Relaxed structures from a DFT study of a vacancy on Ge's site in GeSi (F-43m); ordered model

They can include metastable forms, forms that only their symmetry keeps from distorting, and reference structures, such as a clean host or a free molecule. Many lattices were held, and may come from another functional.

A supercell with the defect (31 Ge and 32 Si atoms, charge +2), relaxed in r2SCAN:
63
Lattice="0 11.1066 0 -11.1066 0 0 0 0 11.1066" pbc="T T T"
Ge -5.554 -0.001 -0.001
Ge -2.768 2.766 0.028
Ge -5.554 5.553 -0.001
Ge -0.001 5.553 -0.001
Ge -8.34 8.339 0.028
Si -9.692 1.414 1.415
Si -4.178 1.387 1.387
Si -6.947 4.16 1.403
Si -1.389 4.177 1.387
Si -9.72 6.929 1.387
Si -4.162 6.945 1.403
Si -6.93 9.718 1.387
Si -1.416 9.691 1.415
Ge -2.768 0.028 2.766
Ge -5.554 2.777 2.777
Ge -0.029 2.766 2.766
Ge -8.33 5.552 2.777
Ge -2.778 5.553 2.777
Ge -11.079 8.339 2.766
Ge -5.554 8.329 2.777
Ge -8.341 11.077 2.766
Si -6.947 1.403 4.16
Si -1.389 1.387 4.177
Si -9.704 4.16 4.16
Si -4.169 4.167 4.167
Si -6.94 6.938 4.167
Si -1.404 6.945 4.161
Si -9.72 9.718 4.177
Si -4.162 9.702 4.161
Ge -5.554 -0.001 5.553
Ge -0.001 -0.001 5.553
Ge -8.33 2.777 5.553
Ge -2.778 2.777 5.553
Ge -5.554 5.553 5.553
Ge -0.001 5.553 5.553
Ge -8.33 8.329 5.553
Ge -2.778 8.329 5.553
Si -9.72 1.387 6.929
Si -4.162 1.403 6.945
Si -6.94 4.167 6.938
Si -1.404 4.161 6.945
Si -9.704 6.945 6.945
Si -4.169 6.938 6.938
Si -6.946 9.702 6.945
Si -1.388 9.718 6.929
Ge -8.34 0.028 8.339
Ge -11.079 2.766 8.339
Ge -5.554 2.777 8.329
Ge -8.33 5.553 8.329
Ge -2.778 5.553 8.329
Ge -5.554 8.329 8.329
Ge -0.029 8.339 8.34
Ge -2.768 11.078 8.339
Si -6.93 1.387 9.718
Si -1.417 1.415 9.69
Si -9.72 4.177 9.718
Si -4.162 4.161 9.702
Si -6.946 6.945 9.703
Si -1.389 6.929 9.718
Si -9.692 9.69 9.691
Si -4.178 9.718 9.718
Ge -8.34 2.766 11.078
Ge -2.768 8.339 11.078

A supercell with the defect (107 Ge and 108 Si atoms, charge +2), relaxed in r2SCAN:
215
Lattice="0 16.6599 0 -16.6599 0 0 0 0 16.6599" pbc="T T T"
Ge -11.105 0.001 -0.001
Ge -5.559 0.001 -0.001
Ge -8.331 2.778 -0.001
Ge -2.75 2.753 0.015
Ge -5.543 5.545 0.007
Ge 0.001 5.554 -0.001
Ge -13.882 8.328 -0.001
Ge -8.328 8.332 0.004
Ge -2.776 8.33 -0.001
Ge -11.115 11.117 0.007
Ge 0.001 11.101 -0.001
Ge -13.907 13.91 0.015
Ge -8.33 13.884 -0.001
Si -15.322 1.338 1.346
Si -9.716 1.386 1.387
Si -4.179 1.398 1.383
Si -12.509 4.151 1.396
Si -6.944 4.164 1.387
Si -1.39 4.176 1.39
Si -15.273 6.944 1.387
Si -9.724 6.936 1.387
Si -4.164 6.944 1.388
Si -12.496 9.716 1.387
Si -6.935 9.725 1.388
Si -1.387 9.714 1.387
Si -15.262 12.481 1.383
Si -9.716 12.496 1.388
Si -4.152 12.507 1.398
Si -12.484 15.27 1.39
Si -6.946 15.273 1.387
Si -1.391 15.269 1.391
Ge -0.015 2.753 2.75
Ge -13.907 16.644 2.75
Ge -8.33 0.001 2.776
Ge -2.757 0.04 2.757
Ge -11.108 2.772 2.771
Ge -5.559 2.784 2.782
Ge -13.887 5.552 2.771
Ge -8.33 5.555 2.775
Ge -2.781 5.559 2.781
Ge -11.105 8.329 2.775
Ge -5.552 8.333 2.775
Ge 0.001 8.33 2.776
Ge -13.876 11.101 2.782
Ge -8.327 11.108 2.775
Ge -2.769 11.109 2.769
Ge -16.62 13.902 2.757
Ge -11.101 13.879 2.781
Ge -5.551 13.89 2.769
Si -12.506 1.4 4.153
Si -6.942 1.388 4.163
Si -1.383 1.398 4.179
Si -15.259 4.154 4.153
Si -9.718 4.167 4.165
Si -4.165 4.167 4.165
Si -12.493 6.942 4.165
Si -6.942 6.944 4.164
Si -1.388 6.944 4.164
Si -15.272 9.718 4.163
Si -9.716 9.718 4.164
Si -4.165 9.72 4.165
Si -12.492 12.494 4.165
Si -6.94 12.495 4.165
Si -1.398 12.507 4.152
Si -15.262 15.277 4.179
Si -9.716 15.272 4.164
Si -4.152 15.262 4.152
Ge -5.541 0.007 5.541
Ge -0.007 5.545 5.543
Ge -16.652 11.119 5.541
Ge -11.115 16.653 5.543
Ge 0.001 0.001 5.559
Ge -13.889 2.771 5.553
Ge -8.329 2.775 5.552
Ge -2.782 2.784 5.559
Ge -11.108 5.552 5.552
Ge -5.554 5.556 5.554
Ge -13.885 8.33 5.552
Ge -8.33 8.33 5.553
Ge -2.775 8.333 5.552
Ge -11.104 11.106 5.554
Ge -5.551 11.109 5.551
Ge -13.876 13.878 5.559
Ge -8.327 13.885 5.552
Ge -2.769 13.89 5.551
Si -15.273 1.387 6.947
Si -9.723 1.393 6.938
Si -4.163 1.388 6.942
Si -12.494 4.166 6.943
Si -6.942 4.167 6.942
Si -1.387 4.164 6.944
Si -15.267 6.937 6.938
Si -9.717 6.943 6.942
Si -4.164 6.944 6.942
Si -12.493 9.718 6.942
Si -6.941 9.719 6.941
Si -1.388 9.725 6.935
Si -15.272 12.497 6.942
Si -9.716 12.496 6.942
Si -4.165 12.495 6.94
Si -12.496 15.273 6.944
Si -6.935 15.272 6.935
Si -1.387 15.273 6.946
Ge -13.882 0.001 8.331
Ge -2.776 0.001 8.33
Ge -11.108 2.775 8.331
Ge -5.552 2.775 8.329
Ge 0.001 2.778 8.331
Ge -13.885 5.552 8.331
Ge -8.33 5.552 8.33
Ge -2.775 5.555 8.33
Ge -11.108 8.33 8.33
Ge -5.553 8.33 8.33
Ge -0.004 8.332 8.328
Ge -13.885 11.108 8.329
Ge -8.33 11.107 8.33
Ge -2.775 11.108 8.327
Ge -11.105 13.885 8.33
Ge -5.552 13.885 8.327
Ge 0.001 13.884 8.33
Ge -8.328 16.656 8.328
Si -12.497 1.387 9.721
Si -6.938 1.393 9.723
Si -1.387 1.386 9.716
Si -15.273 4.163 9.721
Si -9.719 4.166 9.719
Si -4.165 4.167 9.718
Si -12.494 6.941 9.719
Si -6.942 6.943 9.717
Si -1.387 6.936 9.724
Si -15.267 9.722 9.723
Si -9.717 9.718 9.717
Si -4.164 9.718 9.716
Si -12.493 12.495 9.718
Si -6.942 12.496 9.716
Si -1.388 12.496 9.716
Si -15.274 15.273 9.716
Si -9.724 15.273 9.724
Si -4.164 15.272 9.716
Ge -11.117 0.003 11.117
Ge 0.001 0.001 11.105
Ge -13.88 2.78 11.106
Ge -8.331 2.775 11.108
Ge -2.771 2.772 11.108
Ge -16.656 5.543 11.117
Ge -11.106 5.553 11.106
Ge -5.552 5.552 11.108
Ge -13.885 8.329 11.108
Ge -8.33 8.33 11.108
Ge -2.775 8.329 11.105
Ge -11.108 11.107 11.108
Ge -5.554 11.106 11.104
Ge -0.007 11.117 11.115
Ge -13.887 13.889 11.108
Ge -8.33 13.885 11.105
Ge -2.781 13.879 11.101
Ge -5.543 16.653 11.115
Si -15.271 1.389 12.491
Si -9.721 1.387 12.497
Si -4.153 1.4 12.506
Si -12.495 4.165 12.495
Si -6.943 4.166 12.494
Si -1.396 4.151 12.509
Si -15.273 6.939 12.497
Si -9.719 6.941 12.494
Si -4.165 6.942 12.493
Si -12.494 9.717 12.494
Si -6.942 9.718 12.493
Si -1.387 9.716 12.496
Si -15.259 12.506 12.506
Si -9.718 12.495 12.493
Si -4.165 12.494 12.492
Si -12.509 15.264 12.509
Si -6.944 15.273 12.496
Si -1.39 15.27 12.484
Ge -13.915 0.01 13.915
Ge -8.331 0.001 13.882
Ge -16.649 2.745 13.915
Ge -11.106 2.78 13.88
Ge -5.553 2.771 13.889
Ge -13.88 5.554 13.88
Ge -8.331 5.552 13.885
Ge -2.771 5.552 13.887
Ge -11.108 8.329 13.885
Ge -5.552 8.33 13.885
Ge 0.001 8.328 13.882
Ge -13.889 11.107 13.889
Ge -8.329 11.108 13.885
Ge -2.782 11.101 13.876
Ge -11.108 13.889 13.887
Ge -5.559 13.878 13.876
Ge -0.015 13.91 13.907
Ge -2.75 16.644 13.907
Si -1.347 1.338 15.322
Si -12.491 1.389 15.271
Si -6.947 1.387 15.273
Si -15.271 4.169 15.271
Si -9.721 4.163 15.273
Si -4.153 4.154 15.259
Si -12.497 6.939 15.273
Si -6.938 6.937 15.267
Si -1.387 6.944 15.273
Si -15.273 9.713 15.273
Si -9.723 9.722 15.267
Si -4.163 9.718 15.272
Si -12.506 12.506 15.259
Si -6.942 12.497 15.272
Si -1.383 12.481 15.262
Si -15.322 15.313 15.322
Si -9.716 15.273 15.274
Si -4.179 15.277 15.262
Ge -13.915 2.745 16.649
Ge -2.757 13.902 16.62
Ge -11.117 5.543 16.656
Ge -5.541 11.119 16.652

A supercell with the defect (31 Ge and 32 Si atoms, charge +2), relaxed in HSE06 with r2SCAN's correction to the forces for the k-mesh:
63
Lattice="0 11.0927 0 -11.0927 0 0 0 0 11.0927" pbc="T T T"
Ge -2.741 2.754 0.02
Ge -8.339 8.352 0.02
Si -9.68 1.412 1.358
Si -4.171 1.387 1.377
Si -6.937 4.156 1.4
Si -1.385 4.17 1.385
Si -9.705 6.922 1.377
Si -4.176 6.917 1.412
Si -6.923 9.707 1.385
Si -1.554 9.539 1.554
Ge -0.02 2.754 2.741
Ge -8.338 11.072 2.741
Ge -2.797 0.039 2.797
Ge -5.543 2.775 2.766
Ge -8.318 5.549 2.767
Ge -2.776 5.537 2.776
Ge -11.053 8.296 2.797
Ge -5.556 8.317 2.776
Si -6.94 1.399 4.144
Si -9.693 4.153 4.144
Si -1.377 1.387 4.171
Si -4.165 4.156 4.165
Si -6.937 6.927 4.166
Si -1.412 6.917 4.176
Si -9.706 9.716 4.171
Si -4.176 9.68 4.176
Ge -11.09 0.003 5.547
Ge -8.31 2.783 5.532
Ge -2.766 2.775 5.543
Ge -5.544 5.549 5.544
Ge -8.318 8.326 5.543
Ge -5.552 0.008 5.552
Ge -11.085 5.541 5.552
Ge -2.776 8.317 5.556
Si -9.697 1.395 6.908
Si -4.144 1.399 6.94
Si -6.928 4.165 6.928
Si -1.4 4.156 6.937
Si -9.694 6.949 6.94
Si -4.166 6.927 6.937
Si -6.937 9.693 6.937
Si -1.385 9.707 6.923
Ge -8.315 0.044 8.315
Ge -11.048 2.778 8.314
Ge -5.532 2.783 8.31
Ge -2.767 5.55 8.318
Ge -8.31 5.561 8.31
Ge -5.543 8.326 8.318
Ge -0.02 8.352 8.339
Ge -2.741 11.072 8.338
Si -6.908 1.395 9.697
Si -1.358 1.412 9.68
Si -9.697 4.184 9.697
Si -4.144 4.153 9.693
Si -6.94 6.949 9.694
Si -1.377 6.922 9.706
Si -9.682 9.737 9.682
Si -4.171 9.716 9.706
Ge -8.314 2.779 11.048
Ge -5.547 0.003 11.09
Ge -11.09 5.545 11.09
Ge -5.552 5.541 11.085
Ge -2.797 8.296 11.054

A supercell with the defect (31 Ge and 32 Si atoms, charge +2), relaxed in PBEsol with r2SCAN's correction to the forces for the k-mesh:
63
Lattice="0 11.1205 0 -11.1205 0 0 0 0 11.1205" pbc="T T T"
Ge -5.594 5.529 0.008
Ge -0.028 5.54 0.028
Ge -5.58 11.093 0.028
Ge -2.794 2.752 0.052
Ge -8.372 8.331 0.051
Ge -2.775 8.346 0.194
Si -4.142 1.293 1.417
Si -9.715 1.408 1.434
Si -6.971 4.148 1.431
Si -1.42 4.158 1.419
Si -9.826 6.977 1.416
Si -6.963 9.702 1.419
Si -4.21 6.912 1.451
Ge -5.569 2.718 2.818
Ge -0.053 2.752 2.795
Ge -2.824 5.51 2.824
Ge -8.401 5.55 2.817
Ge -5.612 8.298 2.824
Ge -0.196 8.349 2.772
Ge -2.765 10.918 2.765
Ge -8.37 11.069 2.793
Si -1.418 1.292 4.142
Si -9.825 9.703 4.144
Si -6.985 1.344 4.184
Si -9.777 4.137 4.185
Si -4.207 4.119 4.207
Si -7.001 6.912 4.206
Si -1.45 6.913 4.209
Si -4.206 9.671 4.206
Ge -2.818 2.718 5.569
Ge -8.352 2.769 5.564
Ge -5.588 5.532 5.588
Ge -0.007 5.53 5.593
Ge -8.4 8.301 5.57
Ge -2.823 8.298 5.611
Ge -5.589 11.113 5.59
Ge -0.027 11.093 5.58
Si -9.744 1.375 6.938
Si -4.184 1.344 6.986
Si -6.974 4.147 6.974
Si -1.43 4.149 6.969
Si -9.777 6.938 6.987
Si -4.206 6.913 7
Si -6.968 9.689 6.968
Si -1.419 9.702 6.963
Ge -8.327 0.032 8.327
Ge -11.087 2.79 8.329
Ge -5.564 2.769 8.352
Ge -2.817 5.55 8.401
Ge -8.353 5.557 8.353
Ge -5.57 8.301 8.4
Ge -0.051 8.331 8.372
Ge -2.792 11.069 8.371
Si -6.939 1.374 9.744
Si -1.431 1.407 9.716
Si -9.746 4.181 9.746
Si -9.715 9.697 9.716
Si -4.185 4.136 9.777
Si -6.987 6.937 9.777
Si -1.416 6.976 9.825
Si -4.145 9.703 9.825
Si -10.806 0.321 10.808
Ge -8.33 2.789 11.087

A supercell with the defect (31 Ge and 32 Si atoms, charge +2), relaxed in PBEsol with r2SCAN's correction to the forces for the k-mesh:
63
Lattice="0 11.1205 0 -11.1205 0 0 0 0 11.1205" pbc="T T T"
Ge -5.56 0.001 -0.001
Ge -2.76 2.761 0.024
Ge -5.56 5.561 -0.001
Ge 0.001 5.561 -0.001
Ge -8.359 8.36 0.024
Si -9.752 1.368 1.369
Si -4.181 1.388 1.39
Si -6.96 4.161 1.405
Si -1.39 4.179 1.39
Si -9.732 6.94 1.39
Si -4.162 6.958 1.405
Si -6.941 9.731 1.39
Si -1.369 9.751 1.369
Ge -2.76 0.025 2.76
Ge -5.56 2.781 2.779
Ge -0.024 2.761 2.76
Ge -8.34 5.561 2.779
Ge -2.779 5.561 2.779
Ge -5.559 8.341 2.779
Ge -11.095 8.36 2.76
Ge -8.359 11.097 2.76
Si -6.96 1.404 4.162
Si -1.39 1.388 4.181
Si -9.717 4.161 4.162
Si -4.173 4.172 4.173
Si -6.948 6.947 4.173
Si -1.405 6.958 4.162
Si -9.732 9.731 4.181
Si -4.162 9.715 4.162
Ge -5.56 0.001 5.56
Ge 0.001 0.001 5.56
Ge -8.34 2.781 5.559
Ge -2.779 2.781 5.56
Ge -5.56 5.561 5.56
Ge 0.001 5.561 5.56
Ge -8.34 8.341 5.56
Ge -2.779 8.341 5.559
Si -9.732 1.388 6.941
Si -6.948 4.172 6.948
Si -4.173 6.947 6.948
Si -1.39 9.731 6.941
Si -4.162 1.404 6.96
Si -1.405 4.161 6.96
Si -9.717 6.958 6.96
Si -6.96 9.715 6.96
Ge -5.559 2.781 8.34
Ge -8.34 5.561 8.34
Ge -2.779 5.561 8.34
Ge -5.56 8.341 8.34
Ge -8.359 0.025 8.359
Ge -11.095 2.761 8.359
Ge -0.024 8.36 8.359
Ge -2.76 11.097 8.359
Si -6.941 1.388 9.732
Si -9.732 4.179 9.732
Si -4.162 4.161 9.717
Si -1.39 6.94 9.732
Si -6.96 6.958 9.717
Si -4.181 9.731 9.732
Si -1.369 1.368 9.752
Si -9.752 9.751 9.752
Ge -8.359 2.761 11.095
Ge -2.76 8.36 11.095
